Computed properties of SrCaN4 (C2)

The starting structure is a calculated one from the Open Quantum Materials Database.

Our DFT code relaxed the cell in r2SCAN, with our DFT code's soft PAW datasets, plane waves to 500 eV, Gaussian smearing of 0.1 eV. A copy was also relaxed with the hybrid HSE06 (our DFT code), PBEsol (our DFT code) and the machine-learned potential MACE-MPA-0.

Computing times, on virtual CPUs of a shared AMD EPYC server
Method | k-points | One run
r2SCAN (our DFT code) | 11×11×6 | 89 s on 1 CPU
r2SCAN (VASP) | 11×11×6 | not given
PBEsol (our DFT code) | 11×11×6 | 52 s on 1 CPU
LAK (VASP) | 11×11×6 | not given
TASK (VASP) | 11×11×6 | not given
HSE03 (our DFT code) | 9×9×5 | 96 s on 2 CPUs
HSE06 (our DFT code) | 9×9×5 | 1.8 min on 2 CPUs
MACE-MPA-0 | n/a | under 1 s on 1 CPU
One run is the wall time to compute the 6-atom cell from scratch, at fixed geometry with those k-points, plus any analysis of its bands, orbitals and charges, which differs between methods.

HSE06 tends to make a metal's bands too wide and its moments too large, so a GGA is often nearer to measurement. The density of states is a broadened average over interpolated bands, and can be 20% or more from the value at the Fermi level itself. The k-mesh alone can make changes of about 3% in the density of states, so its trend here is hardly resolved.

{"space_group": "C2 (No. 5)", "abc_angstrom": [6.452, 4.029, 6.67], "angles": [90, 103.84, 90], "sites": [["N", "4c", 0.1985, 0.1759, 0.6841], ["N", "4c", 0.201, 0.4489, 0.2116], ["Ca", "2b", 0, 0.6019, 0.5], ["Sr", "2a", 0, 0.0075, 0]]}

Property | Method and value
Formation energy (eV/atom) | r2SCAN gives −0.615, HSE06 gives −0.319, PBEsol gives −0.632, MACE-MPA-0 gives −0.574
Volume per atom (Å³) | r2SCAN gives 14.03, HSE06 gives 14.20, PBEsol gives 13.65, MACE-MPA-0 gives 15.34
Bulk modulus (GPa) | HSE06 gives 58, PBEsol gives 70
Density of states at E_F (states/eV per atom) | r2SCAN gives 0.43, HSE06 gives 0.37, PBEsol gives 0.43
Shear modulus (GPa) | PBEsol gives 34
Debye temperature from elasticity (K) | PBEsol gives 422

It has no band gap in r2SCAN, and the states at the Fermi level are mainly N p. It has none in HSE03 or HSE06 either. Local-orbital WC in the program SIESTA disagrees on the formation energy, giving −0.853 eV/atom.

At 0 K, r2SCAN finds no imaginary vibration at the zone centre, though MACE-MPA-0 finds almost no stiffness against one strain.